Relaxed structures: TaMo2ReS8

One point defect at a time was put into TaMo2ReS8: Ta-on-Mo antisite (site 2 of 2); Mo interstitial. The perfect cell has 24 atoms. Its lattice was held, and the atoms relaxed.

A neutral Ta-on-Mo antisite (site 2 of 2) in TaMo2ReS8 (Pmm2), 24-atom cell, relaxed in PBE+D3(BJ) (GPAW):
{"group": "Amm2", "cell": {"a": 12.096, "b": 6.326, "c": 10.957}, "sites": [["Mo", "2a", 0, 0, 0.583], ["Mo", "4d", 0, 0.2496, 0.8322], ["Re", "4e", 0.5, 0.2498, 0.6685], ["S", "4c", 0.1281, 0, 0.4159], ["S", "4c", 0.13, 0, 0.9135], ["S", "4c", 0.3706, 0, 0.5875], ["S", "4c", 0.3706, 0, 0.0876], ["S", "8f", 0.1299, 0.2467, 0.6669], ["S", "8f", 0.3676, 0.2499, 0.8304], ["Ta", "2a", 0, 0, 0.0824], ["Ta", "2b", 0.5, 0, 0.4176], ["Ta", "2b", 0.5, 0, 0.9177]]}

A neutral Mo interstitial in TaMo2ReS8 (Pmm2), 24-atom cell, spin-polarized, relaxed in PBE+D3(BJ) (GPAW):
25
Lattice="-3.1631 0 -5.4786 3.1631 0 -5.4786 0 -12.0964 0" pbc="T T T"
Re 0 -6.202 -10.948
Mo 0 -0.085 -10.88
S 0 -10.576 -9.105
S 0 -1.682 -9.102
Mo -1.533 -0.085 -8.21
Mo 1.533 -0.085 -8.21
S 0 -4.613 -7.292
S 0 -7.792 -7.215
S -1.571 -10.647 -6.355
S 1.571 -10.647 -6.355
S -1.626 -1.671 -6.378
S 1.626 -1.671 -6.378
Re 0 -6.184 -5.438
Mo 0 -3.119 -5.449
Mo 0 -0.113 -5.449
S -1.575 -7.753 -4.58
S 1.575 -7.753 -4.58
S -1.619 -4.583 -4.503
S 1.619 -4.583 -4.503
S 0 -10.643 -3.629
S 0 -1.659 -3.587
Ta -1.555 -6.219 -2.693
Ta 1.555 -6.219 -2.693
S 0 -7.832 -1.745
S 0 -4.596 -1.748
